Crystal record: C16H15 (P-1)

The starting structure is Crystallography Open Database 4123160. The last r2SCAN+D3(BJ) run on this cell left a force of 0.09 eV/Å, so it isn't at rest in the electronic state that this run found.

r2SCAN+D3(BJ): meta-GGA DFT (our DFT code), gave the structure
DD-RSH-CAM: dielectric-dependent hybrid DFT (our DFT code), at the r2SCAN+D3(BJ) geometry

Computing times, on virtual CPUs of a shared Intel Xeon server
Method | k-points | One run
r2SCAN+D3(BJ) (our DFT code) | 3×3×3 | 2.8 min on 2 CPUs
rMGGAC (VASP) | 3×3×3 | not given
r2SCAN+D4 (our DFT code) | 3×3×3 | 2 min on 1 CPU
DD-RSH-CAM (our DFT code) | 2×2×2 | 2.3 min on 2 CPUs
HSE06+D3(BJ) (VASP) | 2×2×2 | not given
One run is the wall time to compute the 62-atom cell from scratch, at fixed geometry with those k-points, plus any analysis of its bands, orbitals and charges, which differs between methods. One run of DD-RSH-CAM (our DFT code) leaves out the run for its permittivity. Semilocal runs correct the energies, forces and stresses of HSE06+D3(BJ) (VASP) for a coarse k-mesh, and a single run's time leaves them out.

The formation energy's elemental references include diamond-cubic C. DD-RSH-CAM is a range-separated dielectric-dependent hybrid on PBE, with full exact exchange at short range and a share 1/ε∞ at long range. Its range is here the published mean, and isn't fitted. By the cell's electronic permittivity in r2SCAN, 1/ε∞ is 27.9%.

Property | r2SCAN+D3(BJ) | DD-RSH-CAM
Band gap (eV) | 1.16 | 2.26
Formation energy (eV/atom) | −0.097 | n/a
Volume per atom (Å³) | 8.64 | n/a
Highest TO phonon at Γ (cm⁻¹) | 3170 | n/a

In r2SCAN+D3(BJ) the gap is direct; the valence edge is mainly C p; the conduction edge is mainly C p. The tight-binding model non-SCC DFTB+LJ, with the non-self-consistent Slater-Koster files distributed with CP2K, Lennard-Jones dispersion with UFF parameters, Fermi smearing of 0.01 eV, disagrees on the band gap, giving 0.59 eV.

At 0 K, r2SCAN+D3(BJ) finds no imaginary vibration at the zone centre, though rVV10 in our DFT code finds almost no stiffness against one strain.

The crystal is triclinic (P-1). Its primitive cell in extended XYZ format, in Å:
62
Lattice="8.1576 -0.0758 -0.0929 1.7444 8.2882 -0.0925 2.1335 3.7254 7.8507" pbc="T T T"
H 3.338 4.264 5.637
H 5.09 1.54 2.845
H 4.546 1.715 0.45
H 3.968 8.449 6.933
H 9.036 6.274 0.598
H 10.013 6.007 4.748
H 5.997 9.652 5.847
H 6.999 11.052 6.193
H 7.569 9.824 5.061
H 6.278 6.937 5.51
H 4.563 6.543 5.491
H 5.732 5.345 6.034
H 8.414 8.071 2.125
H 8.894 8.027 3.821
H 7.524 7.062 3.267
H 7.1 4.61 4.332
H 3.398 9.965 5.7
H 4.353 8.339 4.092
H 1.633 0.318 0.034
H 10.441 5.786 6.996
H 6.555 4.785 1.937
H 9.245 11.401 7.03
H 8.047 4.705 6.599
H 9.216 3.507 7.142
H 5.866 7.551 1.423
H 4.496 6.586 0.868
H 4.976 6.542 2.565
H 9.526 8.687 6.694
H 7.955 8.514 7.48
H 8.524 7.286 6.348
C 3.467 3.919 4.617
C 4.291 2.826 4.365
C 4.441 2.382 3.056
C 3.799 3.029 1.98
C 3.906 2.566 0.652
C 5.364 6.91 7.457
C 4.531 7.989 7.736
C 2.264 4.782 1.19
C 9.573 5.789 1.406
C 9.439 6.275 2.701
C 1.961 5.715 3.825
C 2.811 4.615 3.581
C 2.971 4.151 2.248
C 6.689 10.372 5.398
C 5.488 6.406 6.051
C 8.521 7.422 2.995
C 7.74 3.758 4.13
C 8.415 3.14 5.175
C 10.992 10.349 4.804
C 2.968 9.907 3.593
C 3.817 8.823 3.284
C 3.951 8.338 1.989
C 1.526 0.686 1.05
C 0.677 1.785 1.294
C 8.178 2.406 0.165
C 7.355 3.498 0.418
C 7.204 3.943 1.726
C 7.846 3.296 2.803
C 8.674 2.174 2.534
C 8.291 3.644 6.581
C 4.869 7.191 1.695
C 8.834 7.966 7.143